Relaxed structures: Ti2CuAl

In Ti2CuAl, every Ti atom was replaced by Nb or Ta. Each began in the structure of Ti2CuAl, and the atoms and the lattice relaxed within its symmetry.

Ti2CuAl (Pmmm), relaxed in r2SCAN (VASP):
{"group": "Pmmm", "cell": {"a": 2.91, "b": 3.89, "c": 5.31}, "sites": [["Al", "1c", 0, 0, 0.5], ["Cu", "1a", 0, 0, 0], ["Ti", "2t", 0.5, 0.5, 0.2444]]}

Ta2CuAl (Pmmm), relaxed in r2SCAN (VASP):
{"group": "Pmmm", "cell": {"a": 2.833, "b": 3.991, "c": 5.556}, "sites": [["Al", "1c", 0, 0, 0.5], ["Cu", "1a", 0, 0, 0], ["Ta", "2t", 0.5, 0.5, 0.2472]]}
